Monoclinic Ge4F4IBr3 from first principles

This crystal was modelled from GeClBr (P21) by replacing Cl by F, then replacing 25% of the Br by I in an ordered pattern.

We optimised the atoms and lattice with plane-wave r2SCAN+rVV10 in our DFT code, keeping the symmetry. We then ran the hybrid HSE06 (our DFT code) on the result. For comparison we relaxed it with rVV10 (our DFT code).

Computing times, on virtual CPUs of a shared Intel Xeon server
Method | k-points | One run
r2SCAN+rVV10 (our DFT code) | 4×4×4 | 1.9 min on 2 CPUs
rVV10 (our DFT code) | 4×4×4 | 2.4 min on 1 CPU
TASK (GPAW) | 4×4×4 | not given
HSE06 (our DFT code) | 2×2×2 | 1.8 min on 1 CPU
DD-RSH-CAM (our DFT code) | 2×2×2 | 2.7 min on 1 CPU
One run is the wall time to compute the 12-atom cell from scratch, at fixed geometry with those k-points, plus any analysis of its bands, orbitals and charges, which differs between methods. One run of DD-RSH-CAM (our DFT code) leaves out the run for its permittivity.

Spin-orbit coupling is left out of the properties listed below, though the crystal holds I.

{"space_group": "Cm (No. 8)", "abc_angstrom": [8.51, 7.83, 9.195], "angles": [90, 117.31, 90], "sites": [["F", "2a", 0.4965, 0, 0.5162], ["F", "2a", 0.9997, 0, 0.5193], ["F", "4b", 0.2323, 0.2539, 0.4878], ["Ge", "2a", 0.7284, 0, 0.6741], ["Ge", "2a", 0.2309, 0, 0.6804], ["Ge", "4b", 0.3069, 0.2548, 0.3283], ["I", "2a", 0.0528, 0, 0.1493], ["Br", "2a", 0.5749, 0, 0.1721], ["Br", "4b", 0.149, 0.2492, 0.8282]]}

Property | r2SCAN+rVV10 | HSE06 | rVV10
Band gap (eV) | 2.89 | 3.50 | 2.47
Volume per atom (Å³) | 22.68 | n/a | 22.96
Bulk modulus (GPa) | n/a | n/a | 17
Harmonic-mean electron mass (m_e) | 0.566 | n/a | 0.563
Harmonic-mean hole mass (m_e) | 1.99 | n/a | 2.18

In r2SCAN+rVV10 the gap is indirect; the valence edge is mainly I p and Br p; the conduction edge is mainly Ge p.

At 0 K, r2SCAN+rVV10 finds no imaginary vibration at the zone centre.